Relaxed structures: Co3Sn2S2

Biaxial strain was applied to Co3Sn2S2 in the (11-20) plane. Positive strain is tensile. The atoms and the rest of the lattice relaxed, so that the only stress is the imposed one.

Co3Sn2S2 (R-3m), -1% biaxial strain in the (11-20) plane, spin-polarized, relaxed in PBEsol (GPAW):
{"group": "C2/m", "cell": {"a": 9.08, "b": 5.34, "c": 5.243, "beta": 125.26}, "sites": [["Co", "2c", 0, 0, 0.5], ["Co", "4f", 0.25, 0.25, 0.5], ["S", "4i", 0.2159, 0.5, 0.1508], ["Sn", "2a", 0, 0, 0], ["Sn", "2d", 0, 0.5, 0.5]]}

Co3Sn2S2 (R-3m), -2% biaxial strain in the (11-20) plane, spin-polarized, relaxed in PBEsol (GPAW):
{"group": "C2/m", "cell": {"a": 8.989, "b": 5.389, "c": 5.19, "beta": 125.26}, "sites": [["Co", "2c", 0, 0, 0.5], ["Co", "4f", 0.25, 0.25, 0.5], ["S", "4i", 0.2141, 0.5, 0.149], ["Sn", "2a", 0, 0, 0], ["Sn", "2d", 0, 0.5, 0.5]]}

Co3Sn2S2 (R-3m), -3% biaxial strain in the (11-20) plane, spin-polarized, relaxed in PBEsol (GPAW):
{"group": "C2/m", "cell": {"a": 8.897, "b": 5.445, "c": 5.137, "beta": 125.26}, "sites": [["Co", "2c", 0, 0, 0.5], ["Co", "4f", 0.25, 0.25, 0.5], ["S", "4i", 0.2123, 0.5, 0.1476], ["Sn", "2a", 0, 0, 0], ["Sn", "2d", 0, 0.5, 0.5]]}

Co3Sn2S2 (R-3m), -3% biaxial strain in the (11-20) plane, other dimensions held, spin-polarized, relaxed in PBEsol (GPAW):
{"group": "C2/m", "cell": {"a": 8.897, "b": 5.296, "c": 5.137, "beta": 125.26}, "sites": [["Co", "2c", 0, 0, 0.5], ["Co", "4f", 0.25, 0.25, 0.5], ["S", "4i", 0.2129, 0.5, 0.1439], ["Sn", "2a", 0, 0, 0], ["Sn", "2d", 0, 0.5, 0.5]]}
